Relaxed structures: SrSc2TiO6

One point defect at a time was put into SrSc2TiO6: O vacancy (site 1 of 4); H interstitial. The perfect cell has 40 atoms. Its lattice was held, and the atoms relaxed.

A neutral O vacancy (site 1 of 4) in SrSc2TiO6 (Pmn21), 40-atom cell, relaxed in HSE06:
39
Lattice="0 -5.6393 -5.3578 0 5.6393 -5.3578 7.8416 0 0" pbc="T T T"
O 2.531 0.004 -9.38
O 5.19 -0.006 -9.397
O 7.828 -1.582 -9.158
Ti 3.878 1.035 -8.29
Sc 1.973 -1.428 -8.023
Sc 5.823 -1.414 -8.045
Sr 0.052 1.646 -7.932
O 3.871 -0.902 -7.481
O 6.525 0.003 -6.778
O 3.905 -4.072 -6.484
O 3.926 1.589 -6.44
O 6.462 -2.455 -6.303
O 1.335 -2.357 -6.272
O 1.372 3.238 -6.258
O 6.541 3.201 -6.265
Ti 7.786 -1.067 -5.593
Ti 0.01 4.584 -5.623
Sc 1.898 -4.206 -5.367
Sc 5.9 1.405 -5.414
Sc 5.925 -4.234 -5.337
Sr 3.953 -1.669 -5.255
Sc 1.984 1.439 -5.347
Sr 3.893 4.032 -5.303
O 0.084 0.899 -4.973
O 7.836 -4.706 -4.816
O 2.627 0.007 -4.068
O 5.336 -0.004 -4.05
O 0.03 -1.563 -3.686
O 2.58 -3.21 -3.592
O 5.254 -3.227 -3.572
O 2.565 2.422 -3.58
O 5.239 2.415 -3.62
Ti 3.942 1.04 -2.943
Sc 1.985 -1.393 -2.696
Sc 5.876 -1.433 -2.677
Sr 7.8 1.59 -2.672
O 3.939 -0.903 -2.188
O 1.328 0.02 -1.367
O 6.511 -0.019 -1.333

A neutral O vacancy (site 1 of 4) in SrSc2TiO6 (Pmn21), 40-atom cell, relaxed in PBEsol:
39
Lattice="0 -5.6288 -5.3492 0 5.6288 -5.3492 7.7916 0 0" pbc="T T T"
O 2.501 -0.027 -9.418
O 5.163 -0.021 -9.383
O 7.78 -1.575 -9.117
Ti 3.82 1.016 -8.25
Sc 1.951 -1.421 -8.046
Sc 5.799 -1.402 -8.04
Sr 0.078 1.65 -7.918
O 3.841 -0.918 -7.475
O 6.497 0.007 -6.779
O 3.872 -4.059 -6.449
O 3.928 1.595 -6.387
O 6.406 -2.431 -6.255
O 1.324 -2.29 -6.243
O 6.51 3.196 -6.246
O 1.382 3.253 -6.235
Ti 7.711 -1.099 -5.554
Ti 0.012 4.595 -5.612
Sc 1.9 -4.199 -5.369
Sc 5.856 1.396 -5.422
Sc 5.862 -4.231 -5.315
Sr 3.922 -1.672 -5.25
Sc 2.003 1.448 -5.347
Sr 3.892 4.013 -5.295
O 0.111 0.879 -4.997
O 7.783 -4.687 -4.814
O 2.611 -0.001 -4.074
O 5.329 -0.022 -4.056
O 0.01 -1.566 -3.68
O 2.523 -3.208 -3.583
O 5.205 -3.217 -3.561
O 2.56 2.42 -3.571
O 5.238 2.4 -3.598
Ti 3.924 1.04 -2.941
Sc 1.978 -1.386 -2.69
Sc 5.832 -1.447 -2.671
Sr 7.722 1.58 -2.694
O 3.911 -0.908 -2.185
O 1.306 0.047 -1.397
O 6.449 -0.01 -1.334

A neutral O vacancy (site 1 of 4) in SrSc2TiO6 (Pmn21), 40-atom cell, relaxed in r2SCAN:
39
Lattice="0 -5.6541 -5.3769 0 5.6541 -5.3769 7.8401 0 0" pbc="T T T"
O 2.52 -0.019 -9.453
O 5.197 -0.017 -9.431
O 7.827 -1.582 -9.174
Ti 3.852 1.026 -8.297
Sc 1.966 -1.426 -8.079
Sc 5.828 -1.409 -8.079
Sr 0.066 1.661 -7.962
O 3.866 -0.917 -7.514
O 6.532 0.003 -6.812
O 3.899 -4.08 -6.491
O 3.945 1.598 -6.43
O 6.45 -2.45 -6.298
O 1.332 -2.322 -6.283
O 6.544 3.211 -6.279
O 1.384 3.262 -6.271
Ti 7.766 -1.097 -5.592
Ti 0.011 4.606 -5.642
Sc 1.906 -4.221 -5.392
Sc 5.898 1.401 -5.444
Sc 2.003 1.451 -5.37
Sc 5.908 -4.251 -5.344
Sr 3.949 -1.683 -5.277
Sr 3.912 4.032 -5.326
O 0.103 0.89 -5.013
O 7.833 -4.709 -4.839
O 2.626 0.003 -4.093
O 5.357 -0.018 -4.076
O 0.018 -1.569 -3.7
O 2.551 -3.221 -3.6
O 5.25 -3.231 -3.579
O 2.572 2.43 -3.587
O 5.261 2.413 -3.619
Ti 3.946 1.047 -2.953
Sc 1.989 -1.39 -2.706
Sc 5.869 -1.444 -2.686
Sr 7.78 1.595 -2.698
O 3.936 -0.91 -2.199
O 1.321 0.038 -1.394
O 6.495 -0.014 -1.339

A neutral H interstitial in SrSc2TiO6 (Pmn21), 40-atom cell, spin-polarized, relaxed in HSE06:
41
Lattice="0 -5.6393 -5.3578 0 5.6393 -5.3578 7.8416 0 0" pbc="T T T"
O 2.597 -0.057 -9.463
O 5.341 -0.057 -9.463
O 0.049 -1.545 -9.111
Ti 3.969 1.042 -8.5
Sc 2.045 -1.36 -8.002
Sc 5.894 -1.36 -8.002
Sr 0.049 1.668 -7.971
O 3.969 -0.792 -7.405
O 1.372 0.052 -6.674
O 6.566 0.052 -6.674
O 3.969 -4.063 -6.469
H 3.969 0.6 -6.388
O 1.376 -2.387 -6.252
O 6.563 -2.387 -6.252
O 3.969 1.576 -6.256
O 1.379 3.241 -6.243
O 6.56 3.241 -6.243
Ti 0.049 -1.056 -5.602
Ti 0.049 4.627 -5.6
Sc 1.981 -4.227 -5.358
Sc 5.958 -4.227 -5.358
Sc 1.884 1.465 -5.26
Sc 6.055 1.465 -5.26
Sr 3.969 3.974 -5.283
Sr 3.969 -1.701 -5.196
O 0.049 -4.707 -4.846
O 0.049 0.934 -4.72
O 2.65 0.029 -4.025
O 5.288 0.029 -4.025
O 0.049 -1.562 -3.793
O 2.556 -3.184 -3.619
O 5.383 -3.184 -3.619
O 2.632 2.458 -3.528
O 5.307 2.458 -3.528
Ti 3.969 1.065 -2.937
Sc 2.031 -1.389 -2.675
Sc 5.908 -1.389 -2.675
Sr 0.049 1.711 -2.504
O 3.969 -0.947 -2.161
O 1.366 0.014 -1.368
O 6.573 0.014 -1.368

A neutral H interstitial in SrSc2TiO6 (Pmn21), 40-atom cell, spin-polarized, relaxed in PBEsol:
41
Lattice="0 -5.6288 -5.3492 0 5.6288 -5.3492 7.7916 0 0" pbc="T T T"
O 2.595 -0.066 -9.444
O 5.293 -0.066 -9.444
O 0.048 -1.531 -9.06
Ti 3.944 1.037 -8.491
Sc 2.016 -1.363 -7.99
Sc 5.872 -1.363 -7.99
Sr 0.048 1.667 -7.968
O 3.944 -0.755 -7.376
O 1.363 0.061 -6.674
O 6.525 0.061 -6.674
O 3.944 -4.041 -6.451
H 3.944 0.547 -6.424
O 3.944 1.558 -6.293
O 1.382 -2.378 -6.224
O 6.506 -2.378 -6.224
O 1.377 3.247 -6.222
O 6.511 3.247 -6.222
Ti 0.048 -1.039 -5.586
Ti 0.048 4.637 -5.583
Sc 2.003 -4.216 -5.358
Sc 5.885 -4.216 -5.358
Sc 1.88 1.465 -5.264
Sc 6.008 1.465 -5.264
Sr 3.944 3.948 -5.286
Sr 3.944 -1.705 -5.179
O 0.048 -4.694 -4.843
O 0.048 0.932 -4.712
O 2.622 0.013 -4.039
O 5.266 0.013 -4.039
O 0.048 -1.562 -3.757
O 2.55 -3.198 -3.575
O 5.338 -3.198 -3.575
O 2.608 2.458 -3.527
O 5.28 2.458 -3.527
Ti 3.944 1.047 -2.935
Sc 2.002 -1.385 -2.673
Sc 5.886 -1.385 -2.673
Sr 0.048 1.715 -2.494
O 3.944 -0.942 -2.166
O 1.37 0.029 -1.372
O 6.518 0.029 -1.372

A neutral H interstitial in SrSc2TiO6 (Pmn21), 40-atom cell, spin-polarized, relaxed in r2SCAN:
41
Lattice="0 -5.6541 -5.3769 0 5.6541 -5.3769 7.8401 0 0" pbc="T T T"
O 2.597 -0.064 -9.497
O 5.34 -0.064 -9.497
O 0.049 -1.542 -9.126
Ti 3.969 1.041 -8.539
Sc 2.04 -1.366 -8.03
Sc 5.898 -1.366 -8.03
Sr 0.049 1.676 -8.006
O 3.969 -0.793 -7.435
O 1.376 0.058 -6.703
O 6.561 0.058 -6.703
O 3.969 -4.071 -6.492
H 3.969 0.598 -6.418
O 1.385 -2.391 -6.263
O 6.552 -2.391 -6.263
O 3.969 1.579 -6.291
O 1.384 3.255 -6.257
O 6.554 3.255 -6.257
Ti 0.049 -1.055 -5.617
Ti 0.049 4.646 -5.615
Sc 1.998 -4.239 -5.38
Sc 5.939 -4.239 -5.38
Sc 1.886 1.469 -5.285
Sc 6.051 1.469 -5.285
Sr 3.969 3.972 -5.308
Sr 3.969 -1.711 -5.215
O 0.049 -4.712 -4.87
O 0.049 0.94 -4.738
O 2.642 0.021 -4.051
O 5.295 0.021 -4.051
O 0.049 -1.564 -3.791
O 2.555 -3.202 -3.611
O 5.382 -3.202 -3.611
O 2.626 2.465 -3.54
O 5.312 2.465 -3.54
Ti 3.969 1.064 -2.951
Sc 2.024 -1.392 -2.686
Sc 5.913 -1.392 -2.686
Sr 0.049 1.722 -2.511
O 3.969 -0.954 -2.176
O 1.376 0.022 -1.378
O 6.562 0.022 -1.378
